Relaxed structures: Cs2PdAs2

In Cs2PdAs2, every Cs atom was replaced by Na or K. Each began in the structure of Cs2PdAs2, and the atoms and the lattice relaxed within its symmetry.

Cs2PdAs2 (Cmcm), relaxed in PBE (VASP):
{"group": "Cmcm", "cell": {"a": 7.176, "b": 15.348, "c": 6.463}, "sites": [["As", "8g", 0.1693, 0.0999, 0.75], ["Cs", "4c", 0, 0.2081, 0.25], ["Cs", "4c", 0, 0.416, 0.75], ["Pd", "4a", 0, 0, 0]]}

Cs2PdAs2 (Cmcm), relaxed in PBEsol (GPAW):
{"group": "Cmcm", "cell": {"a": 6.95, "b": 15.04, "c": 6.29}, "sites": [["As", "8g", 0.1738, 0.1015, 0.75], ["Cs", "4c", 0, 0.2075, 0.25], ["Cs", "4c", 0, 0.4144, 0.75], ["Pd", "4a", 0, 0, 0]]}

Cs2PdAs2 (Cmcm), relaxed in r2SCAN (VASP):
{"group": "Cmcm", "cell": {"a": 7.109, "b": 15.146, "c": 6.401}, "sites": [["As", "8g", 0.169, 0.1005, 0.75], ["Cs", "4c", 0, 0.2082, 0.25], ["Cs", "4c", 0, 0.4132, 0.75], ["Pd", "4a", 0, 0, 0]]}

Na2PdAs2 (Cmcm), relaxed in PBEsol (GPAW):
{"group": "Cmcm", "cell": {"a": 5.863, "b": 13.418, "c": 5.649}, "sites": [["As", "8g", 0.2102, 0.1236, 0.75], ["Na", "4c", 0, 0.1977, 0.25], ["Na", "4c", 0, 0.4269, 0.75], ["Pd", "4a", 0, 0, 0]]}

Na2PdAs2 (Cmcm), relaxed in r2SCAN (VASP):
{"group": "Cmcm", "cell": {"a": 5.975, "b": 13.366, "c": 5.679}, "sites": [["As", "8g", 0.2032, 0.1252, 0.75], ["Na", "4c", 0, 0.1991, 0.25], ["Na", "4c", 0, 0.4273, 0.75], ["Pd", "4a", 0, 0, 0]]}

K2PdAs2 (Cmcm), relaxed in PBE (VASP):
{"group": "Cmcm", "cell": {"a": 6.588, "b": 14.585, "c": 6.098}, "sites": [["As", "8g", 0.185, 0.1109, 0.75], ["K", "4c", 0, 0.2059, 0.25], ["K", "4c", 0, 0.4213, 0.75], ["Pd", "4a", 0, 0, 0]]}
